Relaxed structures: RbAlO2

In RbAlO2, every Rb atom was replaced by Na, K, Cs or Tl. Each began in the structure of RbAlO2, and the atoms and the lattice relaxed within its symmetry.

RbAlO2 (Fd-3m), unstable to distortion according to a learned potential, relaxed in PBEsol (Quantum ESPRESSO):
{"group": "Fd-3m", "origin": 2, "cell": {"a": 8.049}, "sites": [["Al", "8b", 0.125, 0.125, 0.625], ["O", "16d", 0, 0, 0.5], ["Rb", "8a", 0.125, 0.125, 0.125]]}

RbAlO2 (Fd-3m), unstable to distortion according to a learned potential, relaxed in r2SCAN (VASP):
{"group": "Fd-3m", "origin": 2, "cell": {"a": 8.024}, "sites": [["Al", "8b", 0.125, 0.125, 0.625], ["O", "16d", 0, 0, 0.5], ["Rb", "8a", 0.125, 0.125, 0.125]]}

NaAlO2 (Fd-3m), unstable to distortion according to a learned potential, relaxed in PBEsol (Quantum ESPRESSO):
{"group": "Fd-3m", "origin": 2, "cell": {"a": 7.975}, "sites": [["Al", "8b", 0.125, 0.125, 0.625], ["Na", "8a", 0.125, 0.125, 0.125], ["O", "16d", 0, 0, 0.5]]}

NaAlO2 (Fd-3m), unstable to distortion according to a learned potential, relaxed in r2SCAN (VASP):
{"group": "Fd-3m", "origin": 2, "cell": {"a": 7.936}, "sites": [["Al", "8b", 0.125, 0.125, 0.625], ["Na", "8a", 0.125, 0.125, 0.125], ["O", "16d", 0, 0, 0.5]]}

KAlO2 (Fd-3m), unstable to distortion according to a learned potential, relaxed in PBEsol (Quantum ESPRESSO):
{"group": "Fd-3m", "origin": 2, "cell": {"a": 8.011}, "sites": [["Al", "8b", 0.125, 0.125, 0.625], ["K", "8a", 0.125, 0.125, 0.125], ["O", "16d", 0, 0, 0.5]]}

KAlO2 (Fd-3m), unstable to distortion according to a learned potential, relaxed in r2SCAN (VASP):
{"group": "Fd-3m", "origin": 2, "cell": {"a": 7.979}, "sites": [["Al", "8b", 0.125, 0.125, 0.625], ["K", "8a", 0.125, 0.125, 0.125], ["O", "16d", 0, 0, 0.5]]}

CsAlO2 (Fd-3m), relaxed in PBEsol (Quantum ESPRESSO):
{"group": "Fd-3m", "origin": 2, "cell": {"a": 8.121}, "sites": [["Al", "8b", 0.125, 0.125, 0.625], ["Cs", "8a", 0.125, 0.125, 0.125], ["O", "16d", 0, 0, 0.5]]}

CsAlO2 (Fd-3m), relaxed in r2SCAN (VASP):
{"group": "Fd-3m", "origin": 2, "cell": {"a": 8.127}, "sites": [["Al", "8b", 0.125, 0.125, 0.625], ["Cs", "8a", 0.125, 0.125, 0.125], ["O", "16d", 0, 0, 0.5]]}

TlAlO2 (Fd-3m), unstable to distortion according to a learned potential, relaxed in PBEsol (Quantum ESPRESSO):
{"group": "Fd-3m", "origin": 2, "cell": {"a": 8.008}, "sites": [["Al", "8b", 0.125, 0.125, 0.625], ["O", "16d", 0, 0, 0.5], ["Tl", "8a", 0.125, 0.125, 0.125]]}

TlAlO2 (Fd-3m), unstable to distortion according to a learned potential, relaxed in r2SCAN (VASP):
{"group": "Fd-3m", "origin": 2, "cell": {"a": 7.996}, "sites": [["Al", "8b", 0.125, 0.125, 0.625], ["O", "16d", 0, 0, 0.5], ["Tl", "8a", 0.125, 0.125, 0.125]]}

KAlO2 (Fd-3m), held on the lattice of RbAlO2, relaxed in PBEsol (Quantum ESPRESSO):
{"group": "Fd-3m", "origin": 2, "cell": {"a": 8.049}, "sites": [["Al", "8b", 0.125, 0.125, 0.625], ["K", "8a", 0.125, 0.125, 0.125], ["O", "16d", 0, 0, 0.5]]}

KAlO2 (Fd-3m), held on the lattice of RbAlO2, relaxed in r2SCAN (VASP):
{"group": "Fd-3m", "origin": 2, "cell": {"a": 8.024}, "sites": [["Al", "8b", 0.125, 0.125, 0.625], ["K", "8a", 0.125, 0.125, 0.125], ["O", "16d", 0, 0, 0.5]]}
